Relaxed structures: SrCa5Mg4

In SrCa5Mg4, one Ca atom in 20 (site 2 of 3) was replaced by Na, Zr or Hf. All runs used one cell of 40 atoms, in which the atoms and the lattice relaxed.

SrCa5Mg4 (P4/mmm), relaxed in PBEsol:
{"group": "P4/mmm", "cell": {"a": 3.942, "c": 21.524}, "sites": [["Ca", "1d", 0.5, 0.5, 0.5], ["Ca", "2h", 0.5, 0.5, 0.1371], ["Ca", "2h", 0.5, 0.5, 0.3191], ["Mg", "2g", 0, 0, 0.228], ["Mg", "2g", 0, 0, 0.4099], ["Sr", "1a", 0, 0, 0]]}

Na substituting for Ca (site 2 of 3) in SrCa5Mg4 (P4/mmm), 1 in 20, relaxed in r2SCAN:
{"group": "I4mm", "cell": {"a": 7.966, "c": 43.907}, "sites": [["Ca", "2a", 0, 0, 0.0002], ["Ca", "2a", 0, 0, 0.0901], ["Ca", "2a", 0, 0, 0.181], ["Ca", "2a", 0, 0, 0.4115], ["Ca", "2a", 0, 0, 0.4999], ["Ca", "2a", 0, 0, 0.5901], ["Ca", "2a", 0, 0, 0.6808], ["Ca", "2a", 0, 0, 0.8202], ["Ca", "2a", 0, 0, 0.9082], ["Ca", "4b", 0, 0.5, 0], ["Ca", "4b", 0, 0.5, 0.0902], ["Ca", "4b", 0, 0.5, 0.1811], ["Ca", "4b", 0, 0.5, 0.3193], ["Ca", "4b", 0, 0.5, 0.4097], ["Mg", "8c", 0.2416, 0.2416, 0.364], ["Mg", "8c", 0.2471, 0.2471, 0.9551], ["Mg", "8c", 0.2499, 0.2499, 0.1355], ["Mg", "8c", 0.2499, 0.2499, 0.545], ["Na", "2a", 0, 0, 0.3176], ["Sr", "8c", 0.2498, 0.2498, 0.7504]]}

Na substituting for Ca (site 2 of 3) in SrCa5Mg4 (P4/mmm), 1 in 20, relaxed in PBEsol:
{"group": "I4mm", "cell": {"a": 7.88, "c": 42.974}, "sites": [["Ca", "2a", 0, 0, 0.0001], ["Ca", "2a", 0, 0, 0.0906], ["Ca", "2a", 0, 0, 0.1819], ["Ca", "2a", 0, 0, 0.4107], ["Ca", "2a", 0, 0, 0.4999], ["Ca", "2a", 0, 0, 0.5907], ["Ca", "2a", 0, 0, 0.6818], ["Ca", "2a", 0, 0, 0.8189], ["Ca", "2a", 0, 0, 0.9079], ["Ca", "4b", 0, 0.5, 0.0001], ["Ca", "4b", 0, 0.5, 0.0907], ["Ca", "4b", 0, 0.5, 0.182], ["Ca", "4b", 0, 0.5, 0.3183], ["Ca", "4b", 0, 0.5, 0.4092], ["Mg", "8c", 0.2434, 0.2434, 0.3632], ["Mg", "8c", 0.2478, 0.2478, 0.9549], ["Mg", "8c", 0.2499, 0.2499, 0.5452], ["Mg", "8c", 0.2499, 0.2499, 0.1364], ["Na", "2a", 0, 0, 0.3167], ["Sr", "8c", 0.2498, 0.2498, 0.7504]]}

Zr substituting for Ca (site 2 of 3) in SrCa5Mg4 (P4/mmm), 1 in 20, relaxed in r2SCAN:
{"group": "I4mm", "cell": {"a": 7.92, "c": 43.57}, "sites": [["Ca", "2a", 0, 0, 0.0908], ["Ca", "2a", 0, 0, 0.182], ["Ca", "2a", 0, 0, 0.4091], ["Ca", "2a", 0, 0, 0.4988], ["Ca", "2a", 0, 0, 0.5905], ["Ca", "2a", 0, 0, 0.6838], ["Ca", "2a", 0, 0, 0.8211], ["Ca", "2a", 0, 0, 0.9059], ["Ca", "2a", 0, 0, 0.9998], ["Ca", "4b", 0, 0.5, 0.0907], ["Ca", "4b", 0, 0.5, 0.183], ["Ca", "4b", 0, 0.5, 0.3188], ["Ca", "4b", 0, 0.5, 0.4078], ["Ca", "4b", 0, 0.5, 0.4991], ["Mg", "8c", 0.2291, 0.2291, 0.3608], ["Mg", "8c", 0.2451, 0.2451, 0.9535], ["Mg", "8c", 0.2477, 0.2477, 0.6368], ["Mg", "8c", 0.2494, 0.2494, 0.5447], ["Sr", "8c", 0.2448, 0.2448, 0.2539], ["Zr", "2a", 0, 0, 0.3206]]}

Zr substituting for Ca (site 2 of 3) in SrCa5Mg4 (P4/mmm), 1 in 20, relaxed in PBEsol:
{"group": "I4mm", "cell": {"a": 7.837, "c": 42.595}, "sites": [["Ca", "2a", 0, 0, 0.0916], ["Ca", "2a", 0, 0, 0.1829], ["Ca", "2a", 0, 0, 0.4079], ["Ca", "2a", 0, 0, 0.499], ["Ca", "2a", 0, 0, 0.591], ["Ca", "2a", 0, 0, 0.685], ["Ca", "2a", 0, 0, 0.8197], ["Ca", "2a", 0, 0, 0.9054], ["Ca", "2a", 0, 0, 0.9996], ["Ca", "4b", 0, 0.5, 0.0914], ["Ca", "4b", 0, 0.5, 0.184], ["Ca", "4b", 0, 0.5, 0.3177], ["Ca", "4b", 0, 0.5, 0.4072], ["Ca", "4b", 0, 0.5, 0.4991], ["Mg", "8c", 0.2312, 0.2312, 0.3598], ["Mg", "8c", 0.2464, 0.2464, 0.9532], ["Mg", "8c", 0.2474, 0.2474, 0.6378], ["Mg", "8c", 0.25, 0.25, 0.045], ["Sr", "8c", 0.2441, 0.2441, 0.2539], ["Zr", "2a", 0, 0, 0.3195]]}

Hf substituting for Ca (site 2 of 3) in SrCa5Mg4 (P4/mmm), 1 in 20, relaxed in r2SCAN:
{"group": "I4mm", "cell": {"a": 7.914, "c": 43.538}, "sites": [["Ca", "2a", 0, 0, 0.0909], ["Ca", "2a", 0, 0, 0.1821], ["Ca", "2a", 0, 0, 0.409], ["Ca", "2a", 0, 0, 0.4987], ["Ca", "2a", 0, 0, 0.5905], ["Ca", "2a", 0, 0, 0.6842], ["Ca", "2a", 0, 0, 0.8211], ["Ca", "2a", 0, 0, 0.9055], ["Ca", "2a", 0, 0, 0.9998], ["Ca", "4b", 0, 0.5, 0.0908], ["Ca", "4b", 0, 0.5, 0.1833], ["Ca", "4b", 0, 0.5, 0.3187], ["Ca", "4b", 0, 0.5, 0.4076], ["Ca", "4b", 0, 0.5, 0.4991], ["Hf", "2a", 0, 0, 0.3201], ["Mg", "8c", 0.2275, 0.2275, 0.3604], ["Mg", "8c", 0.2447, 0.2447, 0.9534], ["Mg", "8c", 0.2475, 0.2475, 0.637], ["Mg", "8c", 0.2493, 0.2493, 0.5448], ["Sr", "8c", 0.244, 0.244, 0.2542]]}

Hf substituting for Ca (site 2 of 3) in SrCa5Mg4 (P4/mmm), 1 in 20, relaxed in PBEsol:
{"group": "I4mm", "cell": {"a": 7.832, "c": 42.587}, "sites": [["Ca", "2a", 0, 0, 0.0917], ["Ca", "2a", 0, 0, 0.183], ["Ca", "2a", 0, 0, 0.4079], ["Ca", "2a", 0, 0, 0.4989], ["Ca", "2a", 0, 0, 0.5911], ["Ca", "2a", 0, 0, 0.6853], ["Ca", "2a", 0, 0, 0.8197], ["Ca", "2a", 0, 0, 0.9051], ["Ca", "2a", 0, 0, 0.9997], ["Ca", "4b", 0, 0.5, 0.0915], ["Ca", "4b", 0, 0.5, 0.1843], ["Ca", "4b", 0, 0.5, 0.3176], ["Ca", "4b", 0, 0.5, 0.407], ["Ca", "4b", 0, 0.5, 0.4991], ["Hf", "2a", 0, 0, 0.319], ["Mg", "8c", 0.2299, 0.2299, 0.3595], ["Mg", "8c", 0.246, 0.246, 0.9531], ["Mg", "8c", 0.2471, 0.2471, 0.638], ["Mg", "8c", 0.2499, 0.2499, 0.5451], ["Sr", "8c", 0.2435, 0.2435, 0.2542]]}
